Relaxed structures: Ge3Si

One point defect at a time was put into Ge3Si: Si vacancy; Ge-on-Si antisite; Ge vacancy (next to 2 Ge and 2 Si). The perfect cell has 32 atoms. Its lattice was held, and the atoms relaxed.

A neutral Si vacancy in Ge3Si (P-4m2), 32-atom cell, relaxed in PBE (GPAW):
{"group": "I-42m", "cell": {"a": 11.38, "c": 11.355}, "sites": [["Ge", "8i", 0.1174, 0.1174, 0.3945], ["Ge", "8i", 0.1241, 0.1241, 0.8747], ["Ge", "16j", 0.0017, 0.2461, 0.2558], ["Ge", "16j", 0.1255, 0.3732, 0.123], ["Si", "2a", 0, 0, 0], ["Si", "4c", 0, 0.5, 0], ["Si", "8i", 0.2493, 0.2493, 0.9994]]}

A neutral Ge-on-Si antisite in Ge3Si (P-4m2), 32-atom cell, relaxed in PBE (GPAW):
{"group": "I-42m", "cell": {"a": 11.38, "c": 11.355}, "sites": [["Ge", "2b", 0, 0, 0.5], ["Ge", "8i", 0.1246, 0.1246, 0.8781], ["Ge", "8i", 0.1273, 0.1273, 0.3759], ["Ge", "16j", 0, 0.2506, 0.2494], ["Ge", "16j", 0.1247, 0.375, 0.6215], ["Si", "2a", 0, 0, 0], ["Si", "4c", 0, 0.5, 0], ["Si", "8i", 0.2493, 0.2493, 0.9999]]}

A neutral Ge vacancy (next to 2 Ge and 2 Si) in Ge3Si (P-4m2), 32-atom cell, spin-polarized, relaxed in PBE (GPAW):
{"group": "Fmm2", "cell": {"a": 16.094, "b": 16.094, "c": 11.355}, "sites": [["Ge", "4a", 0, 0, 0.4976], ["Ge", "8b", 0.25, 0.25, 0.4964], ["Ge", "8c", 0, 0.1049, 0.1121], ["Ge", "8c", 0, 0.1274, 0.6259], ["Ge", "8c", 0, 0.243, 0.9998], ["Ge", "8d", 0.2485, 0, 0.9979], ["Ge", "16e", 0.1217, 0.1236, 0.2513], ["Ge", "16e", 0.1243, 0.1244, 0.7554], ["Ge", "16e", 0.2485, 0.1246, 0.1267], ["Si", "8d", 0.1225, 0, 0.8787], ["Si", "8d", 0.1255, 0, 0.3751], ["Si", "16e", 0.1234, 0.2498, 0.375]]}
